Hf4ZrFeAs9 (P4/n)

The starting structure is that of Zr5NiSb9 (P4/n), with Ni replaced by Fe, Sb replaced by As, and the Zr on one of its sites replaced by Hf.

VASP relaxed the atoms and the lattice in PBE, with PBE PAW potentials (Fe_pv, As, Zr_sv, Hf_pv), a 520 eV cutoff, Gaussian smearing of 0.1 eV and 3×3×3 k-points along the computed cell's own vectors. The spins are collinear and spin–orbit coupling is left out, so no moment has an orbital part. An atom's moment is the part within a sphere round it, so the atoms' moments needn't add up to the cell's. In a test, such moments on V to Ni lay typically 0.2 to 0.4 μB from measured ordered moments. In a test, a search of spin orders like the one below ended with antiparallel spins for three in four known antiferromagnets, and with parallel ones for seven in eight ferromagnets.

Computing times, on virtual CPUs of a shared Intel Xeon server
Method | k-points | Work | Runs | Total CPU time
PBE (VASP) | 3×3×3 | 1 cell of 30 atoms, relaxed | 4 | 1.8 h
A total includes any relaxation, mostly from another method's geometry, and further runs for band edges, spin states, other properties or references, whose cells and meshes can differ.

The PBE formation energy is against the pure elements, each relaxed by the same method, and has no fitted corrections. In a test on known compounds, such values lay typically 0.05 eV per atom from measured enthalpies, and over 0.18 in one case of ten. It doesn't show whether the crystal is stable against other compounds.

The crystal is tetragonal, P4/n (No. 85, origin choice 1), with a = 8.276 Å, c = 8.152 Å. These and the sites are of the conventional cell, and the computed one has 30 atoms.

Element | Site | Position | Spin moment in PBE (μB)
Fe | 2a | 0, 0, 0 | 1.57
As | 8g | 0.2238, 0.4059, 0.0008 | 0.00
As | 2c | 0, 1/2, 0.3849 | 0.01
As | 8g | 0.0983, 0.1979, 0.6225 | 0.01
Zr | 2c | 1/2, 0, 0.2586 | 0.00
Hf | 8g | 0.1017, 0.2023, 0.2699 | −0.03

Net spin moment of the 30-atom cell: PBE gives 3.09 μB
Formation energy: PBE gives −0.724 eV/atom
Volume: PBE gives 18.61 Å³ per atom

In PBE the state given has parallel spins, and no gap or one of under 0.1 eV. Its spins started with sizes of 3 μB on Fe. The crystal was first relaxed from a start with parallel spins, and one other pattern of signs was then tried at that geometry. The first state is the one given. The other had antiparallel spins that cancel, and lay 57 meV per atom of Fe above it. An order that wasn't tried may lie lower. The relaxation kept the symmetry of the atoms and their starting spins. Any distortions of under 0.02 Å were then averaged out.